Relaxed structures: K2B2ZrO6

In K2B2ZrO6, one K atom in 8 was replaced by Ca, Sr or Cs. All runs used one cell of 44 atoms, in which the atoms and the lattice relaxed.

K2B2ZrO6 (R-3m), relaxed in r2SCAN:
{"group": "R-3m", "cell": {"a": 5.297, "c": 17.451}, "sites": [["B", "6c", 0, 0, 0.4041], ["K", "6c", 0, 0, 0.21], ["O", "18h", 0.0333, 0.5166, 0.2621], ["Zr", "3a", 0, 0, 0]]}

K2B2ZrO6 (R-3m), relaxed in r2SCAN+D3(BJ)-ATM:
{"group": "R-3m", "cell": {"a": 5.289, "c": 17.291}, "sites": [["B", "6c", 0, 0, 0.4047], ["K", "6c", 0, 0, 0.21], ["O", "18h", 0.0331, 0.5165, 0.2615], ["Zr", "3a", 0, 0, 0]]}

K2B2ZrO6 (R-3m), relaxed in revPBE0:
{"group": "R-3m", "cell": {"a": 5.311, "c": 18.204}, "sites": [["B", "6c", 0, 0, 0.4007], ["K", "6c", 0, 0, 0.2113], ["O", "18h", 0.0337, 0.5169, 0.2652], ["Zr", "3a", 0, 0, 0]]}

Ca substituting for K in K2B2ZrO6 (R-3m), 1 in 8, spin-polarized, relaxed in r2SCAN:
{"group": "R3m", "cell": {"a": 10.612, "c": 17.022}, "sites": [["B", "3a", 0, 0, 0.407], ["B", "3a", 0, 0, 0.5965], ["B", "9b", 0.0031, 0.5016, 0.5911], ["B", "9b", 0.0082, 0.5041, 0.4062], ["Ca", "3a", 0, 0, 0.8027], ["K", "3a", 0, 0, 0.2073], ["K", "9b", 0.0015, 0.5008, 0.7877], ["K", "9b", 0.0075, 0.5037, 0.2133], ["O", "9b", 0.0748, 0.1497, 0.4075], ["O", "9b", 0.0911, 0.1822, 0.9127], ["O", "9b", 0.1497, 0.0748, 0.5961], ["O", "9b", 0.194, 0.097, 0.0644], ["O", "18c", 0.0125, 0.2467, 0.7444], ["O", "18c", 0.0906, 0.4055, 0.9305], ["Zr", "3a", 0, 0, 0.995], ["Zr", "9b", 0.0006, 0.5003, 0.0016]]}

Ca substituting for K in K2B2ZrO6 (R-3m), 1 in 8, spin-polarized, relaxed in PBEsol (doubtful):
{"group": "R3m", "cell": {"a": 10.593, "c": 16.914}, "sites": [["B", "3a", 0, 0, 0.0954], ["B", "3a", 0, 0, 0.9074], ["B", "9b", 0.005, 0.5025, 0.0909], ["B", "9b", 0.0067, 0.5034, 0.9069], ["Ca", "3a", 0, 0, 0.2964], ["K", "3a", 0, 0, 0.713], ["K", "9b", 0.0077, 0.5039, 0.713], ["K", "9b", 0.1668, 0.3337, 0.6211], ["O", "9b", 0.0751, 0.1502, 0.9071], ["O", "9b", 0.0888, 0.1777, 0.4149], ["O", "9b", 0.1502, 0.0751, 0.0958], ["O", "9b", 0.1904, 0.0952, 0.5643], ["O", "18c", 0.0131, 0.248, 0.2447], ["O", "18c", 0.0892, 0.4033, 0.4299], ["Zr", "3a", 0, 0, 0.4956], ["Zr", "9b", 0.001, 0.5005, 0.501]]}

Ca substituting for K in K2B2ZrO6 (R-3m), 1 in 8, spin-polarized, relaxed in r2SCAN+D3(BJ)-ATM:
{"group": "R3m", "cell": {"a": 10.597, "c": 16.892}, "sites": [["B", "3a", 0, 0, 0.0958], ["B", "3a", 0, 0, 0.9074], ["B", "9b", 0.0031, 0.5015, 0.0907], ["B", "9b", 0.0082, 0.5041, 0.9067], ["Ca", "3a", 0, 0, 0.3023], ["K", "3a", 0, 0, 0.7071], ["K", "9b", 0.0014, 0.5007, 0.2877], ["K", "9b", 0.0072, 0.5036, 0.7136], ["O", "9b", 0.0749, 0.1497, 0.9079], ["O", "9b", 0.091, 0.182, 0.4127], ["O", "9b", 0.1498, 0.0749, 0.0954], ["O", "9b", 0.1939, 0.0969, 0.5651], ["O", "18c", 0.0125, 0.2466, 0.2447], ["O", "18c", 0.0906, 0.4056, 0.4299], ["Zr", "3a", 0, 0, 0.4953], ["Zr", "9b", 0.0007, 0.5003, 0.5015]]}

Ca substituting for K in K2B2ZrO6 (R-3m), 1 in 8, spin-polarized, relaxed in revPBE0:
{"group": "R3m", "cell": {"a": 10.634, "c": 17.618}, "sites": [["B", "3a", 0, 0, 0.1], ["B", "3a", 0, 0, 0.9045], ["B", "9b", 0.003, 0.5015, 0.0935], ["B", "9b", 0.0087, 0.5044, 0.9037], ["Ca", "3a", 0, 0, 0.3058], ["K", "3a", 0, 0, 0.7087], ["K", "9b", 0.0032, 0.5016, 0.2862], ["K", "9b", 0.009, 0.5045, 0.7125], ["O", "9b", 0.0748, 0.1496, 0.9053], ["O", "9b", 0.0919, 0.1838, 0.4122], ["O", "9b", 0.1495, 0.0747, 0.0991], ["O", "9b", 0.1952, 0.0976, 0.5623], ["O", "18c", 0.0122, 0.2462, 0.2423], ["O", "18c", 0.0907, 0.4055, 0.4338], ["Zr", "3a", 0, 0, 0.4938], ["Zr", "9b", 0.0001, 0.5001, 0.502]]}

Sr substituting for K in K2B2ZrO6 (R-3m), 1 in 8, spin-polarized, relaxed in r2SCAN:
{"group": "R3m", "cell": {"a": 10.641, "c": 17.129}, "sites": [["B", "3a", 0, 0, 0.0968], ["B", "3a", 0, 0, 0.9067], ["B", "9b", 0.0019, 0.501, 0.0923], ["B", "9b", 0.0059, 0.5029, 0.9056], ["K", "3a", 0, 0, 0.7072], ["K", "9b", 0.0015, 0.5008, 0.2881], ["K", "9b", 0.0075, 0.5037, 0.7137], ["O", "9b", 0.0747, 0.1493, 0.9071], ["O", "9b", 0.0916, 0.1832, 0.417], ["O", "9b", 0.1493, 0.0747, 0.097], ["O", "9b", 0.1917, 0.0959, 0.5659], ["O", "18c", 0.0138, 0.2494, 0.2426], ["O", "18c", 0.0915, 0.4067, 0.43], ["Sr", "3a", 0, 0, 0.2945], ["Zr", "3a", 0, 0, 0.4962], ["Zr", "9b", 0.0024, 0.5012, 0.5009]]}

Sr substituting for K in K2B2ZrO6 (R-3m), 1 in 8, spin-polarized, relaxed in PBEsol (doubtful):
{"group": "R3m", "cell": {"a": 10.621, "c": 17.014}, "sites": [["B", "3a", 0, 0, 0.0961], ["B", "3a", 0, 0, 0.9073], ["B", "9b", 0.0037, 0.5018, 0.0919], ["B", "9b", 0.0045, 0.5023, 0.9061], ["K", "3a", 0, 0, 0.712], ["K", "9b", 0.008, 0.504, 0.7136], ["K", "9b", 0.1667, 0.3334, 0.6213], ["O", "9b", 0.0749, 0.1499, 0.907], ["O", "9b", 0.0897, 0.1794, 0.4181], ["O", "9b", 0.1499, 0.0749, 0.097], ["O", "9b", 0.1885, 0.0943, 0.5655], ["O", "18c", 0.0142, 0.2508, 0.2429], ["O", "18c", 0.0901, 0.4047, 0.4296], ["Sr", "3a", 0, 0, 0.2902], ["Zr", "3a", 0, 0, 0.4964], ["Zr", "9b", 0.0026, 0.5013, 0.5006]]}

Sr substituting for K in K2B2ZrO6 (R-3m), 1 in 8, spin-polarized, relaxed in r2SCAN+D3(BJ)-ATM:
{"group": "R3m", "cell": {"a": 10.626, "c": 16.983}, "sites": [["B", "3a", 0, 0, 0.4073], ["B", "3a", 0, 0, 0.5961], ["B", "9b", 0.0019, 0.5009, 0.5918], ["B", "9b", 0.0058, 0.5029, 0.4061], ["K", "3a", 0, 0, 0.207], ["K", "9b", 0.0014, 0.5007, 0.7881], ["K", "9b", 0.0073, 0.5036, 0.2138], ["O", "9b", 0.0747, 0.1494, 0.4076], ["O", "9b", 0.0916, 0.1831, 0.9168], ["O", "9b", 0.1494, 0.0747, 0.5964], ["O", "9b", 0.1915, 0.0958, 0.0666], ["O", "18c", 0.0138, 0.2495, 0.743], ["O", "18c", 0.0915, 0.4068, 0.9294], ["Sr", "3a", 0, 0, 0.7941], ["Zr", "3a", 0, 0, 0.9965], ["Zr", "9b", 0.0025, 0.5012, 0.0009]]}

Sr substituting for K in K2B2ZrO6 (R-3m), 1 in 8, spin-polarized, relaxed in revPBE0:
{"group": "R3m", "cell": {"a": 10.664, "c": 17.748}, "sites": [["B", "3a", 0, 0, 0.4042], ["B", "3a", 0, 0, 0.6004], ["B", "9b", 0.001, 0.5005, 0.5948], ["B", "9b", 0.0072, 0.5036, 0.4029], ["K", "3a", 0, 0, 0.2075], ["K", "9b", 0.0035, 0.5018, 0.7859], ["K", "9b", 0.0085, 0.5043, 0.2138], ["O", "9b", 0.0747, 0.1493, 0.405], ["O", "9b", 0.093, 0.186, 0.916], ["O", "9b", 0.1492, 0.0746, 0.5999], ["O", "9b", 0.1941, 0.0971, 0.0632], ["O", "18c", 0.013, 0.2478, 0.7407], ["O", "18c", 0.0921, 0.4078, 0.9337], ["Sr", "3a", 0, 0, 0.7982], ["Zr", "3a", 0, 0, 0.9944], ["Zr", "9b", 0.0017, 0.5009, 0.0015]]}

Cs substituting for K in K2B2ZrO6 (R-3m), 1 in 8, relaxed in r2SCAN:
{"group": "R3m", "cell": {"a": 10.62, "c": 17.884}, "sites": [["B", "3a", 0, 0, 0.401], ["B", "3a", 0, 0, 0.5961], ["B", "9b", 0.1678, 0.3356, 0.9319], ["B", "9b", 0.1689, 0.3379, 0.7347], ["Cs", "3a", 0, 0, 0.7949], ["K", "3a", 0, 0, 0.2089], ["K", "9b", 0.0033, 0.5017, 0.2135], ["K", "9b", 0.1668, 0.3337, 0.1231], ["O", "9b", 0.0749, 0.1498, 0.4016], ["O", "9b", 0.0932, 0.1865, 0.9387], ["O", "9b", 0.1499, 0.075, 0.5953], ["O", "9b", 0.1804, 0.0902, 0.0764], ["O", "18c", 0.0191, 0.2642, 0.7315], ["O", "18c", 0.0925, 0.4099, 0.9275], ["Zr", "3a", 0, 0, 0.0058], ["Zr", "9b", 0.0017, 0.5008, 0.9979]]}

Cs substituting for K in K2B2ZrO6 (R-3m), 1 in 8, relaxed in PBEsol:
{"group": "R3m", "cell": {"a": 10.608, "c": 17.798}, "sites": [["B", "3a", 0, 0, 0.0962], ["B", "3a", 0, 0, 0.9012], ["B", "9b", 0.1677, 0.3355, 0.4316], ["B", "9b", 0.1688, 0.3375, 0.2349], ["Cs", "3a", 0, 0, 0.2938], ["K", "3a", 0, 0, 0.7097], ["K", "9b", 0.003, 0.5015, 0.7151], ["K", "9b", 0.1668, 0.3337, 0.622], ["O", "9b", 0.0752, 0.1504, 0.9017], ["O", "9b", 0.0928, 0.1856, 0.4379], ["O", "9b", 0.1505, 0.0752, 0.0954], ["O", "9b", 0.1801, 0.09, 0.576], ["O", "18c", 0.0184, 0.2635, 0.2318], ["O", "18c", 0.0922, 0.41, 0.4275], ["Zr", "3a", 0, 0, 0.5052], ["Zr", "9b", 0.0016, 0.5008, 0.498]]}

Cs substituting for K in K2B2ZrO6 (R-3m), 1 in 8, relaxed in r2SCAN+D3(BJ)-ATM:
{"group": "R3m", "cell": {"a": 10.607, "c": 17.696}, "sites": [["B", "3a", 0, 0, 0.4018], ["B", "3a", 0, 0, 0.5954], ["B", "9b", 0.1679, 0.3357, 0.9313], ["B", "9b", 0.169, 0.338, 0.7355], ["Cs", "3a", 0, 0, 0.7945], ["K", "3a", 0, 0, 0.2092], ["K", "9b", 0.0031, 0.5016, 0.2126], ["K", "9b", 0.1668, 0.3336, 0.1233], ["O", "9b", 0.075, 0.1499, 0.4023], ["O", "9b", 0.0933, 0.1865, 0.9383], ["O", "9b", 0.15, 0.075, 0.5946], ["O", "9b", 0.1803, 0.0901, 0.0772], ["O", "18c", 0.0191, 0.2643, 0.7322], ["O", "18c", 0.0925, 0.41, 0.9268], ["Zr", "3a", 0, 0, 0.0059], ["Zr", "9b", 0.0017, 0.5008, 0.9979]]}

Cs substituting for K in K2B2ZrO6 (R-3m), 1 in 8, relaxed in revPBE0:
{"group": "R3m", "cell": {"a": 10.646, "c": 18.796}, "sites": [["B", "3a", 0, 0, 0.3967], ["B", "3a", 0, 0, 0.5999], ["B", "9b", 0.1675, 0.335, 0.9352], ["B", "9b", 0.1684, 0.3368, 0.7309], ["Cs", "3a", 0, 0, 0.796], ["K", "3a", 0, 0, 0.2099], ["K", "9b", 0.0035, 0.5018, 0.2191], ["K", "9b", 0.1675, 0.3349, 0.1201], ["O", "9b", 0.0748, 0.1495, 0.3976], ["O", "9b", 0.0928, 0.1857, 0.9403], ["O", "9b", 0.1497, 0.0748, 0.5987], ["O", "9b", 0.1814, 0.0907, 0.0716], ["O", "18c", 0.0189, 0.263, 0.7284], ["O", "18c", 0.0925, 0.4093, 0.9313], ["Zr", "3a", 0, 0, 0.0049], ["Zr", "9b", 0.0014, 0.5007, 0.998]]}
